Computed properties of BaCeFe2O6 (P4/mmm)

This crystal was derived from BaNdMn2O6 (P4/mmm) by replacing Nd by Ce, then replacing Mn by Fe.

How was it computed?
Our DFT code relaxed the cell in PBEsol, with our DFT code's soft PAW datasets, plane waves to 420 eV, Gaussian smearing of 0.1 eV. That geometry also served for optB86b-vdW+SOC (VASP). A copy was also relaxed with the machine-learned potential SevenNet-l3i5.

Computing times, on virtual CPUs of a shared AMD EPYC server
Method | k-points | One run
PBEsol (our DFT code) | 9×9×5 | 76 s on 1 CPU
optB86b-vdW+SOC (VASP) | 9×9×5 | not given
r2SCAN (our DFT code) | 9×9×5 | 97 s on 2 CPUs
SevenNet-l3i5 | n/a | under 1 s on 1 CPU
One run is the wall time to compute the 10-atom cell from scratch, at fixed geometry with those k-points, plus any analysis of its bands, orbitals and charges, which differs between methods.

A machine-learned potential finds that this structure, once disturbed, distorts and gains at least 63 meV per atom. PBEsol often misses the gap of magnetic compounds like this one. The density of states is a broadened average over interpolated bands, and can be 20% or more from the value at the Fermi level itself. The spins were started parallel, and another order may lie lower.

Where are the atoms?
{"space_group": "P4/mmm (No. 123)", "abc_angstrom": [3.83, 3.83, 7.585], "angles": [90, 90, 90], "sites": [["O", "1c", 0.5, 0.5, 0], ["O", "1d", 0.5, 0.5, 0.5], ["O", "4i", 0, 0.5, 0.2755], ["Fe", "2h", 0.5, 0.5, 0.2526], ["Ba", "1a", 0, 0, 0], ["Ce", "1b", 0, 0, 0.5]]}

What does the calculation predict?
Property | Method and value
Spin moment per atom (μB) | optB86b-vdW+SOC gives 0.52
Volume per atom (Å³) | SevenNet-l3i5 gives 12.49
Bulk modulus (GPa) | SevenNet-l3i5 gives 134
Density of states at E_F (states/eV per atom) | optB86b-vdW+SOC gives 0.91

r2SCAN in our DFT code disagrees on the spin moment per atom, giving 0.91 μB. The hybrid HSE06 in our DFT code has no result, as its electronic state failed the program's own checks. The hybrid HSE06 in the program VASP has no result, as it failed a test of convergence.

What is known of its stability?
At 0 K, SevenNet-l3i5 finds it unstable, with imaginary vibration at the zone centre (down to 116i cm⁻¹).